Relaxed structures: SnSi5Ge6

In SnSi5Ge6, one Ge atom in 24 (site 1 of 6) was replaced by C, P or As. All runs used one cell of 48 atoms, in which the atoms and the lattice relaxed.

C substituting for Ge (site 1 of 6) in SnSi5Ge6 (P3m1), 1 in 24, relaxed in PBEsol (GPAW):
{"group": "P3m1", "cell": {"a": 7.909, "c": 19.391}, "sites": [["C", "1a", 0, 0, 0.0455], ["Ge", "1a", 0, 0, 0.5301], ["Ge", "1b", "1/3", "2/3", 0.3623], ["Ge", "1b", "1/3", "2/3", 0.8831], ["Ge", "1c", "2/3", "1/3", 0.2042], ["Ge", "1c", "2/3", "1/3", 0.7307], ["Ge", "3d", 0.1623, 0.3245, 0.1998], ["Ge", "3d", 0.1669, 0.3338, 0.721], ["Ge", "3d", 0.3222, 0.1611, 0.8884], ["Ge", "3d", 0.3331, 0.1666, 0.3667], ["Ge", "3d", 0.5004, 0.0007, 0.5304], ["Ge", "3d", 0.5005, 0.001, 0.043], ["Si", "1a", 0, 0, 0.1468], ["Si", "1b", "1/3", "2/3", 0.0062], ["Si", "1b", "1/3", "2/3", 0.4886], ["Si", "1c", "2/3", "1/3", 0.3272], ["Si", "1c", "2/3", "1/3", 0.8565], ["Si", "3d", 0.001, 0.5005, 0.1656], ["Si", "3d", 0.1641, 0.3283, 0.3242], ["Si", "3d", 0.1667, 0.3334, 0.8432], ["Si", "3d", 0.287, 0.1435, 0.0125], ["Si", "3d", 0.333, 0.1665, 0.4902], ["Sn", "1a", 0, 0, 0.6646], ["Sn", "3d", 0.503, 0.006, 0.6664]]}

P substituting for Ge (site 1 of 6) in SnSi5Ge6 (P3m1), 1 in 24, relaxed in PBEsol (GPAW):
{"group": "P3m1", "cell": {"a": 7.986, "c": 19.427}, "sites": [["Ge", "1a", 0, 0, 0.5304], ["Ge", "1b", "1/3", "2/3", 0.3655], ["Ge", "1b", "1/3", "2/3", 0.8819], ["Ge", "1c", "2/3", "1/3", 0.2057], ["Ge", "1c", "2/3", "1/3", 0.7241], ["Ge", "3d", 0.0027, 0.5013, 0.0442], ["Ge", "3d", 0.1664, 0.3328, 0.2033], ["Ge", "3d", 0.1668, 0.3336, 0.7201], ["Ge", "3d", 0.329, 0.1645, 0.8832], ["Ge", "3d", 0.3334, 0.1667, 0.3674], ["Ge", "3d", 0.5002, 0.0004, 0.5303], ["P", "1a", 0, 0, 0.043], ["Si", "1a", 0, 0, 0.1625], ["Si", "1b", "1/3", "2/3", 0.0051], ["Si", "1b", "1/3", "2/3", 0.4904], ["Si", "1c", "2/3", "1/3", 0.3291], ["Si", "1c", "2/3", "1/3", 0.8477], ["Si", "3d", 0.1654, 0.3308, 0.3273], ["Si", "3d", 0.167, 0.334, 0.8427], ["Si", "3d", 0.3285, 0.1643, 0.007], ["Si", "3d", 0.3331, 0.1665, 0.4911], ["Si", "3d", 0.5005, 0.001, 0.1671], ["Sn", "1a", 0, 0, 0.6654], ["Sn", "3d", 0.5011, 0.0022, 0.6659]]}

As substituting for Ge (site 1 of 6) in SnSi5Ge6 (P3m1), 1 in 24, relaxed in PBEsol (GPAW):
{"group": "P3m1", "cell": {"a": 8.008, "c": 19.454}, "sites": [["As", "1a", 0, 0, 0.0431], ["Ge", "1a", 0, 0, 0.5304], ["Ge", "1b", "1/3", "2/3", 0.3669], ["Ge", "1b", "1/3", "2/3", 0.8812], ["Ge", "1c", "2/3", "1/3", 0.2061], ["Ge", "1c", "2/3", "1/3", 0.7209], ["Ge", "3d", 0.0034, 0.5017, 0.0448], ["Ge", "3d", 0.1667, 0.3334, 0.7196], ["Ge", "3d", 0.1672, 0.3344, 0.2051], ["Ge", "3d", 0.3313, 0.1657, 0.8812], ["Ge", "3d", 0.3335, 0.1668, 0.3679], ["Ge", "3d", 0.5001, 0.0001, 0.5303], ["Si", "1a", 0, 0, 0.1675], ["Si", "1b", "1/3", "2/3", 0.0045], ["Si", "1b", "1/3", "2/3", 0.4912], ["Si", "1c", "2/3", "1/3", 0.3294], ["Si", "1c", "2/3", "1/3", 0.8438], ["Si", "3d", 0.1661, 0.3321, 0.3288], ["Si", "3d", 0.167, 0.3341, 0.8421], ["Si", "3d", 0.3333, 0.1667, 0.4916], ["Si", "3d", 0.3393, 0.1697, 0.0047], ["Si", "3d", 0.5005, 0.001, 0.1679], ["Sn", "1a", 0, 0, 0.6656], ["Sn", "3d", 0.5003, 0.0006, 0.6657]]}

As substituting for Ge (site 1 of 6) in SnSi5Ge6 (P3m1), 1 in 24, relaxed in r2SCAN (VASP):
{"group": "P3m1", "cell": {"a": 8.007, "c": 19.479}, "sites": [["As", "1a", 0, 0, 0.0428], ["Ge", "1a", 0, 0, 0.5307], ["Ge", "1b", "1/3", "2/3", 0.3671], ["Ge", "1b", "1/3", "2/3", 0.8813], ["Ge", "1c", "2/3", "1/3", 0.2061], ["Ge", "1c", "2/3", "1/3", 0.7206], ["Ge", "3d", 0, 0.5, 0.5305], ["Ge", "3d", 0.003, 0.5015, 0.0447], ["Ge", "3d", 0.1666, 0.3333, 0.7199], ["Ge", "3d", 0.1671, 0.3341, 0.205], ["Ge", "3d", 0.3318, 0.1659, 0.8813], ["Ge", "3d", 0.3336, 0.1668, 0.368], ["Si", "1a", 0, 0, 0.167], ["Si", "1b", "1/3", "2/3", 0.0044], ["Si", "1b", "1/3", "2/3", 0.491], ["Si", "1c", "2/3", "1/3", 0.3293], ["Si", "1c", "2/3", "1/3", 0.8432], ["Si", "3d", 0.1661, 0.3321, 0.3286], ["Si", "3d", 0.1671, 0.3341, 0.842], ["Si", "3d", 0.3331, 0.1665, 0.4916], ["Si", "3d", 0.3399, 0.1699, 0.0045], ["Si", "3d", 0.5006, 0.0012, 0.1675], ["Sn", "1a", 0, 0, 0.6662], ["Sn", "3d", 0.5001, 0.0002, 0.6663]]}
